Zr2NiAg (Fm-3m)

Zr2NiAg was derived from Sc2NiAg (Fm-3m) by replacing Sc by Zr.

r2SCAN: meta-GGA DFT (our DFT code), gave the structure
HSE06: hybrid DFT (our DFT code), at the r2SCAN geometry
PBEsol: plane-wave DFT (our DFT code), relaxed for itself
RPA@r2SCAN: random-phase approximation (VASP), at the r2SCAN geometry

Computing times, on virtual CPUs of a shared AMD EPYC server
Method | k-points | One run
r2SCAN (our DFT code) | 11×11×11 | 27 s on 1 CPU
r2SCAN (GPAW) | 11×11×11 | not given
PBEsol (our DFT code) | 11×11×11 | 19 s on 1 CPU
SCAN (VASP) | 11×11×11 | not given
OFR2 (VASP) | 11×11×11 | not given
HSE06 (our DFT code) | 9×9×9 | 30 s on 6 CPUs
RPA@r2SCAN (VASP) | n/a | not given
PBEsol+DMFT (w2dynamics) | 16×16×16 | not given
One run is the wall time to compute the 4-atom cell from scratch, at fixed geometry with those k-points, plus any analysis of its bands, orbitals and charges, which differs between methods. The RPA's time for a cell covers about twenty starts of its program, on the primitive cell and several k-meshes, which count as one run. DMFT's k-points and times are for primitive cells, which can have fewer atoms, and one run covers its bands and all the iterations of its loop.

A machine-learned potential finds that this structure, once disturbed, distorts and gains at least 90 meV per atom. The properties listed below are for a state with no moment on Ni. The RPA's numerical error is about 5 meV per atom in a crystal with a clear gap and 15 in one without, or at times three times that, so it doesn't resolve smaller differences. Its formation energies count from magnetic elements whose own energies can be 0.1 to 0.2 eV per atom off. HSE06 tends to make a metal's bands too wide and its moments too large, so a GGA is often nearer to measurement. The density of states is a broadened average over interpolated bands, and can be 20% or more from the value at the Fermi level itself.

The crystal is cubic (Fm-3m). Its primitive cell in POSCAR format:
Zr2NiAg
1.0
0 3.3178 3.3178
3.3178 0 3.3178
3.3178 3.3178 0
Zr Ni Ag
2 1 1
Direct
0.25 0.25 0.25
0.75 0.75 0.75
0 0 0
0.5 0.5 0.5

At 0 K, PBEsol finds no imaginary vibration at the zone centre, though the machine-learned potential PET-OMat-S finds almost no stiffness against one strain.

Formation energy (eV/atom): r2SCAN gives −0.062, PBEsol gives −0.115, RPA@r2SCAN gives −0.089
Volume per atom (Å³): r2SCAN gives 18.26, PBEsol gives 17.76
Bulk modulus (GPa): PBEsol gives 136
Density of states at E_F (states/eV per atom): r2SCAN gives 1.29, HSE06 gives 1.06, PBEsol gives 1.30
Shear modulus (GPa): PBEsol gives 10
Highest phonon at Γ (cm⁻¹): PBEsol gives 183

It has no band gap in r2SCAN. It has none in HSE06 either. Dynamical mean-field theory (PBEsol+DMFT in w2dynamics; U = 8.5 eV and J = 0.93 eV on Ni d) describes the paramagnet at 600 K. Such results depend on U and J. The paramagnet is a Fermi liquid. It has a mass enhancement of 1.1 and no large unscreened d moment.